Relaxed structures: WTeS

Sheets with different numbers of (100) layers were taken from layered WTeS, stacked as in the bulk. Indices refer to the conventional cell of the ordered crystal (C2/m). Each sheet stands free in vacuum, and its atoms and in-plane lattice relaxed.

WTeS (C2/m), relaxed in PBE+D3(BJ) (VASP):
{"group": "C2/m", "cell": {"a": 26.988, "b": 3.322, "c": 5.674, "beta": 96.6}, "sites": [["S", "4i", 0.0688, 0.5, 0.2616], ["S", "4i", 0.1781, 0, 0.8216], ["Te", "4i", 0.0498, 0, 0.7526], ["Te", "4i", 0.1962, 0.5, 0.3301], ["W", "4i", 0.1231, 0.5, 0.9565], ["W", "4i", 0.1234, 0, 0.4592]]}

A sheet of WTeS (C2/m), 1 layer, relaxed in PBE+D3(BJ) (VASP):
6
Lattice="3.3276 0 0 0 5.6838 0 0 0 16.9234" pbc="T T F"
Te 0 3.475 6.498
S 1.664 0.626 6.987
W 0 1.575 8.453
W 1.664 4.417 8.458
S 0 3.468 9.924
Te 1.664 0.634 10.413

A sheet of WTeS (C2/m), 2 layers, relaxed in PBE+D3(BJ) (VASP):
12
Lattice="3.3251 0 0 0 5.6765 0 0 0 23.5183" pbc="T T F"
Te 0 3.456 6.49
S 1.663 0.611 6.974
W 0 1.554 8.444
W 1.663 4.402 8.447
S 0 3.45 9.906
Te 1.663 0.624 10.412
Te 1.663 3.762 13.106
S 0 0.937 13.612
W 0 2.833 15.074
W 1.663 5.661 15.072
S 1.663 3.776 16.545
Te 0 0.931 17.028
